Relaxed structures: Sr4Zr3TiO12

In Sr4Zr3TiO12 at 2 GPa, every Ti atom was replaced by Sn or Hf. Each began in the structure of Sr4Zr3TiO12, and the atoms and the lattice relaxed at 2 GPa within its symmetry.

Sr4Zr3TiO12 (P4/mmm), at 2 GPa, relaxed in PBEsol (VASP):
{"group": "P4/mmm", "cell": {"a": 4.072, "c": 16.202}, "sites": [["O", "2e", 0, 0.5, 0.5], ["O", "2f", 0, 0.5, 0], ["O", "2h", 0.5, 0.5, 0.1166], ["O", "2h", 0.5, 0.5, 0.3723], ["O", "4i", 0, 0.5, 0.245], ["Sr", "2g", 0, 0, 0.1152], ["Sr", "2g", 0, 0, 0.3719], ["Ti", "1c", 0.5, 0.5, 0], ["Zr", "1d", 0.5, 0.5, 0.5], ["Zr", "2h", 0.5, 0.5, 0.2451]]}

Sr4Zr3SnO12 (P4/mmm), at 2 GPa, relaxed in r2SCAN (VASP):
{"group": "P4/mmm", "cell": {"a": 4.12, "c": 16.415}, "sites": [["O", "2e", 0, 0.5, 0.5], ["O", "2f", 0, 0.5, 0], ["O", "2h", 0.5, 0.5, 0.1222], ["O", "2h", 0.5, 0.5, 0.3739], ["O", "4i", 0, 0.5, 0.2487], ["Sn", "1c", 0.5, 0.5, 0], ["Sr", "2g", 0, 0, 0.1214], ["Sr", "2g", 0, 0, 0.3737], ["Zr", "1d", 0.5, 0.5, 0.5], ["Zr", "2h", 0.5, 0.5, 0.2483]]}

Sr4Zr3SnO12 (P4/mmm), at 2 GPa, relaxed in PBEsol (VASP):
{"group": "P4/mmm", "cell": {"a": 4.107, "c": 16.353}, "sites": [["O", "2e", 0, 0.5, 0.5], ["O", "2f", 0, 0.5, 0], ["O", "2h", 0.5, 0.5, 0.1226], ["O", "2h", 0.5, 0.5, 0.374], ["O", "4i", 0, 0.5, 0.2491], ["Sn", "1c", 0.5, 0.5, 0], ["Sr", "2g", 0, 0, 0.1218], ["Sr", "2g", 0, 0, 0.3738], ["Zr", "1d", 0.5, 0.5, 0.5], ["Zr", "2h", 0.5, 0.5, 0.2485]]}

Sr4Zr3HfO12 (P4/mmm), at 2 GPa, relaxed in r2SCAN (VASP):
{"group": "P4/mmm", "cell": {"a": 4.123, "c": 16.498}, "sites": [["Hf", "1c", 0.5, 0.5, 0], ["O", "2e", 0, 0.5, 0.5], ["O", "2f", 0, 0.5, 0], ["O", "2h", 0.5, 0.5, 0.1236], ["O", "2h", 0.5, 0.5, 0.3745], ["O", "4i", 0, 0.5, 0.2492], ["Sr", "2g", 0, 0, 0.1237], ["Sr", "2g", 0, 0, 0.3745], ["Zr", "1d", 0.5, 0.5, 0.5], ["Zr", "2h", 0.5, 0.5, 0.2491]]}

Sr4Zr3HfO12 (P4/mmm), at 2 GPa, relaxed in PBEsol (VASP):
{"group": "P4/mmm", "cell": {"a": 4.108, "c": 16.436}, "sites": [["Hf", "1c", 0.5, 0.5, 0], ["O", "2e", 0, 0.5, 0.5], ["O", "2f", 0, 0.5, 0], ["O", "2h", 0.5, 0.5, 0.1238], ["O", "2h", 0.5, 0.5, 0.3746], ["O", "4i", 0, 0.5, 0.2493], ["Sr", "2g", 0, 0, 0.1239], ["Sr", "2g", 0, 0, 0.3746], ["Zr", "1d", 0.5, 0.5, 0.5], ["Zr", "2h", 0.5, 0.5, 0.2493]]}
